Hg3SnSe2Te2 (P4mm)

This crystal was built from Pb3SnSe2Te2 (P4mm; itself made from Pb3SnTe4 by substitution) by replacing Pb by Hg.

Method
Structure relaxed by r2SCAN in the program VASP. Relaxed separately: PBEsol (VASP) and the machine-learned potential PET-OMat-S.

Computing times, on virtual CPUs of a shared Intel Xeon server
Method | k-points | One run
r2SCAN (VASP) | 8×8×3 | not given
r2SCAN (GPAW) | 8×8×3 | 1.8 min on 8 CPUs
PBEsol (VASP) | 8×8×3 | not given
SCAN (VASP) | 8×8×3 | not given
MS0 (VASP) | 8×8×3 | not given
HSE06 (VASP) | 5×5×2 | not given
PET-OMat-S | n/a | under 1 s on 1 CPU
One run is the wall time to compute the 8-atom cell from scratch, at fixed geometry with those k-points, plus any analysis of its bands, orbitals and charges, which differs between methods.

A machine-learned potential finds that this structure, once disturbed, distorts and gains at least 55 meV per atom. The density of states is a broadened average over interpolated bands, and can be 20% or more from the value at the Fermi level itself.

Structure
The crystal is tetragonal (P4mm). Its primitive cell in fractional coordinates:
a, b, c = 4.203, 4.203, 12.285 Å; α, β, γ = 90°, 90°, 90°
Se 0 0 0.2364
Se 0.5 0.5 0.0117
Sn 0 0 0.0163
Te 0 0 0.7504
Te 0.5 0.5 0.4821
Hg 0.5 0.5 0.7616
Hg 0 0 0.4947
Hg 0.5 0.5 0.2469

Stability
At 0 K, PET-OMat-S finds a vibration that is very soft or unstable.

Properties
Property | r2SCAN | PBEsol | PET-OMat-S
Formation energy (eV/atom) | −0.169 | −0.175 | −0.129
Volume per atom (Å³) | 27.12 | 25.94 | 29.14
Density of states at E_F (states/eV per atom) | 0.38 | 0.39 | n/a

It has no band gap in r2SCAN.